Relaxed structures: Cd2Hg3Se2Te3

Films of Cd2Hg3Se2Te3 with (010) faces were cut to different thicknesses. Each has the bulk's composition, and bare surfaces. Indices refer to the conventional cell of the ordered crystal (Cm). The in-plane lattice was held at the bulk's, and all atoms relaxed.

The (010) surface of Cd2Hg3Se2Te3 (Cm), 4.6 Å film, relaxed in r2SCAN:
20
Lattice="13.5379 0.0148 0 -2.974 10.6743 0 0 0 15.289" pbc="T T F"
Te -1.276 10.041 6.143
Te 9.256 1.52 6.183
Te 3.251 3.697 6.157
Se 10.77 5.791 6.444
Se 4.759 7.953 6.446
Hg 3.617 1.124 7.183
Cd 11.085 3.33 7.279
Hg 5.05 5.48 7.333
Hg -0.968 7.527 7.306
Cd 6.532 9.65 7.327
Hg 13.306 0.15 7.956
Hg 7.288 2.197 7.983
Cd 1.25 4.306 7.962
Cd 2.829 8.66 8.01
Hg 8.899 6.468 8.106
Se 5.488 0.447 8.845
Se -0.523 2.609 8.843
Te 6.98 4.712 9.146
Te 1 6.85 9.106
Te 8.533 9.041 9.132

The (010) surface of Cd2Hg3Se2Te3 (Cm), 4.6 Å film, relaxed in PBE:
20
Lattice="13.7088 0.0052 0 -3.0193 10.7874 0 0 0 15.289" pbc="T T F"
Te 3.286 3.734 6.145
Te -1.31 10.146 6.134
Te 9.372 1.533 6.189
Se 10.888 5.84 6.437
Se 4.816 8.042 6.434
Hg 3.662 1.128 7.162
Cd 11.235 3.356 7.272
Hg 5.113 5.539 7.318
Hg -0.986 7.596 7.286
Cd 6.617 9.745 7.322
Hg 13.477 0.148 7.971
Hg 7.378 2.204 8.003
Cd 1.272 4.349 7.967
Cd 2.871 8.748 8.017
Hg 9.007 6.524 8.127
Se 5.543 0.444 8.852
Se -0.529 2.646 8.855
Te 1.008 6.924 9.1
Te 8.631 9.131 9.144
Te 7.054 4.755 9.155

The (010) surface of Cd2Hg3Se2Te3 (Cm), 6.9 Å film, relaxed in r2SCAN:
30
Lattice="13.5379 0.0148 0 -2.974 10.6743 0 0 0 17.578" pbc="T T F"
Te 9.066 1.622 6.249
Te 2.988 3.727 6.295
Te -1.444 10.18 6.267
Se 10.609 5.777 6.435
Se 4.499 8.106 6.468
Cd 11.152 3.302 7.041
Hg 4.907 5.591 7.013
Hg -1.09 7.528 6.974
Cd 6.517 9.646 6.996
Hg 3.651 1.147 7.059
Se 5.529 0.495 8.789
Hg 7.922 2.005 8.789
Se -0.568 2.581 8.789
Cd 1.661 4.107 8.789
Te 6.92 4.739 8.789
Hg 9.385 6.162 8.789
Te 0.952 6.877 8.789
Cd 3.269 8.573 8.789
Te 8.53 8.954 8.789
Hg -2.62 10.585 8.789
Hg 3.651 1.147 10.519
Cd 11.152 3.302 10.537
Hg 4.907 5.591 10.565
Hg -1.09 7.528 10.603
Cd 6.517 9.646 10.582
Se 10.609 5.777 11.143
Se 4.499 8.106 11.11
Te 9.066 1.622 11.329
Te 2.988 3.727 11.283
Te -1.444 10.18 11.31

The (010) surface of Cd2Hg3Se2Te3 (Cm), 6.9 Å film, relaxed in PBE:
30
Lattice="13.7088 0.0052 0 -3.0193 10.7874 0 0 0 17.578" pbc="T T F"
Te 9.184 1.638 6.24
Te 3.03 3.764 6.274
Te -1.474 10.272 6.252
Se 10.743 5.824 6.417
Se 4.552 8.193 6.442
Hg -1.086 7.589 6.941
Hg 3.691 1.146 7.021
Cd 11.298 3.325 7.023
Hg 4.978 5.648 6.97
Cd 6.592 9.748 6.969
Se 5.581 0.493 8.789
Hg 7.973 2.035 8.789
Se -0.568 2.617 8.789
Cd 1.689 4.16 8.789
Te 6.998 4.799 8.789
Hg 9.49 6.228 8.789
Te 0.969 6.95 8.789
Cd 3.313 8.661 8.789
Te 8.612 9.039 8.789
Hg -2.7 10.699 8.789
Hg 3.691 1.146 10.557
Cd 11.298 3.325 10.555
Hg 4.978 5.648 10.608
Hg -1.086 7.589 10.637
Cd 6.592 9.748 10.609
Se 4.552 8.193 11.136
Se 10.743 5.824 11.161
Te 9.184 1.638 11.338
Te 3.03 3.764 11.304
Te -1.474 10.272 11.326

The (010) surface of Cd2Hg3Se2Te3 (Cm), 9.2 Å film, relaxed in r2SCAN:
40
Lattice="13.5379 0.0148 0 -2.974 10.6743 0 0 0 19.8669" pbc="T T F"
Te 9.123 1.625 6.161
Te 3.078 3.666 6.241
Te -1.369 10.153 6.231
Se 10.754 5.791 6.394
Se 4.512 8.077 6.445
Hg 4.886 5.58 7.142
Cd 6.427 9.695 7.125
Cd 11.059 3.331 7.235
Hg -1.016 7.575 7.187
Hg 3.634 1.128 7.27
Hg 7.509 2.027 8.391
Hg 9.141 6.313 8.365
Hg 0.07 0.072 8.467
Cd 1.563 4.155 8.544
Cd 3.183 8.583 8.651
Se -0.624 2.655 8.943
Te 6.872 4.767 8.924
Te 8.431 9.007 8.915
Se 5.428 0.458 9.026
Te 0.927 6.879 9.022
Te 9.183 1.549 10.845
Se 10.71 5.803 10.841
Se 4.658 8 10.924
Te -1.384 10.097 10.943
Te 3.149 3.663 10.952
Cd 11.439 3.253 11.216
Cd 6.845 9.5 11.323
Hg 5.352 5.416 11.4
Hg 3.859 0.969 11.502
Hg -0.747 7.357 11.476
Hg 8.915 6.473 12.597
Cd 2.803 8.661 12.632
Hg 13.142 0.251 12.725
Hg 7.24 2.245 12.68
Cd 1.145 4.351 12.742
Se 12.768 2.748 13.422
Se 5.472 0.446 13.473
Te 6.887 4.824 13.636
Te 8.36 9.01 13.626
Te 0.867 6.955 13.706

The (010) surface of Cd2Hg3Se2Te3 (Cm), 9.2 Å film, relaxed in PBE:
40
Lattice="13.7088 0.0052 0 -3.0193 10.7874 0 0 0 19.8669" pbc="T T F"
Te 9.234 1.634 6.14
Te 3.101 3.708 6.206
Te -1.41 10.257 6.198
Se 10.853 5.841 6.371
Se 4.564 8.163 6.411
Hg 4.955 5.632 7.072
Hg -1.032 7.635 7.112
Cd 6.516 9.784 7.073
Hg 3.683 1.13 7.193
Cd 11.214 3.352 7.18
Hg 7.625 2.051 8.412
Hg 9.266 6.379 8.406
Hg 0.077 0.061 8.48
Cd 1.576 4.205 8.534
Cd 3.224 8.67 8.643
Se -0.637 2.686 8.918
Te 6.947 4.817 8.894
Te 8.518 9.103 8.904
Se 5.492 0.462 8.98
Te 0.929 6.958 8.982
Te 9.293 1.567 10.885
Se 10.837 5.859 10.887
Se 4.708 8.082 10.949
Te 3.173 3.707 10.963
Te -1.417 10.209 10.973
Cd 11.588 3.279 11.224
Cd 6.92 9.602 11.333
Hg 5.422 5.457 11.387
Hg 3.922 0.983 11.461
Hg -0.739 7.442 11.455
Hg 9.028 6.526 12.674
Cd 2.85 8.743 12.687
Hg 13.319 0.241 12.795
Hg 7.332 2.244 12.755
Cd 1.172 4.387 12.794
Se 5.509 0.444 13.496
Se 12.928 2.772 13.456
Te 6.954 4.866 13.669
Te 0.87 7.025 13.727
Te 8.446 9.104 13.661
